Relaxed structures: Ge2SSe

One point defect at a time was put into Ge2SSe: Se-on-S antisite; S-on-Se antisite. The perfect cell has 32 atoms. Its lattice was held, and the atoms relaxed.

Ge2SSe (Pmn21), relaxed in rev-vdW-DF2 (Quantum ESPRESSO):
{"group": "Pmn2_1", "cell": {"a": 3.764, "b": 10.796, "c": 4.39}, "sites": [["Ge", "2a", 0, 0.1293, 0.6117], ["Ge", "2a", 0, 0.6228, 0.8733], ["S", "2a", 0, 0.4039, 0.0115], ["Se", "2a", 0, 0.8942, 0.5035]]}

A neutral Se-on-S antisite in Ge2SSe (Pmn21), 32-atom cell, relaxed in rev-vdW-DF2 (Quantum ESPRESSO):
32
Lattice="-7.5278 0 -4.3902 7.5278 0 -4.3902 0 -10.7958 0" pbc="T T T"
Ge -0.069 -4.07 -8.275
Ge 0 -9.384 -7.079
S -1.887 -4.371 -6.64
Se 1.882 -4.299 -6.596
Se -0.004 -1.123 -6.606
Ge 1.882 -6.79 -5.97
Ge -1.877 -6.742 -6.03
Ge -5.646 -1.388 -4.88
Ge -1.881 -1.389 -4.883
Ge 1.882 -1.39 -4.892
Ge 5.645 -1.389 -4.883
S -3.758 -6.438 -4.455
Se -5.646 -9.645 -4.408
Se -1.881 -9.645 -4.405
Se 1.882 -9.645 -4.398
Se 5.645 -9.645 -4.405
S -0.01 -6.461 -4.41
S 3.773 -6.461 -4.41
Ge -3.694 -4.07 -3.885
Ge 0.005 -4.088 -3.832
Ge 3.758 -4.088 -3.832
Ge -3.764 -9.384 -2.689
Ge -0.002 -9.397 -2.681
Ge 3.766 -9.397 -2.681
S -1.877 -4.371 -2.25
S 1.882 -4.357 -2.243
Se -3.76 -1.123 -2.215
Se 0 -1.139 -2.21
Se 3.764 -1.139 -2.21
Ge -1.887 -6.742 -1.64
Ge 1.882 -6.722 -1.648
S -0.006 -6.438 -0.065

A neutral S-on-Se antisite in Ge2SSe (Pmn21), 32-atom cell, relaxed in rev-vdW-DF2 (Quantum ESPRESSO):
32
Lattice="-7.5278 0 -4.3902 7.5278 0 -4.3902 0 -10.7958 0" pbc="T T T"
Ge 0 -4.061 -8.222
Ge 0 -9.472 -7.031
S -1.881 -4.343 -6.634
S 1.881 -4.343 -6.634
S 0 -1.088 -6.561
Ge -1.882 -6.712 -6.028
Ge 1.882 -6.712 -6.028
Ge -5.641 -1.41 -4.883
Ge -1.817 -1.391 -4.938
Ge 1.817 -1.391 -4.938
Ge 5.641 -1.41 -4.883
Se -5.655 -9.675 -4.384
Se -1.88 -9.651 -4.418
Se 1.88 -9.651 -4.418
Se 5.655 -9.675 -4.384
S -3.763 -6.433 -4.436
S 0 -6.429 -4.439
S 3.763 -6.433 -4.436
Ge -3.763 -4.068 -3.834
Ge 0 -4.065 -3.829
Ge 3.763 -4.068 -3.834
Ge -3.761 -9.417 -2.688
Ge 0 -9.399 -2.696
Ge 3.761 -9.417 -2.688
S -1.882 -4.355 -2.242
S 1.882 -4.355 -2.242
Se -3.768 -1.153 -2.219
Se 3.768 -1.153 -2.219
Se 0 -1.142 -2.213
Ge -1.88 -6.718 -1.631
Ge 1.88 -6.718 -1.631
S 0 -6.424 -0.041
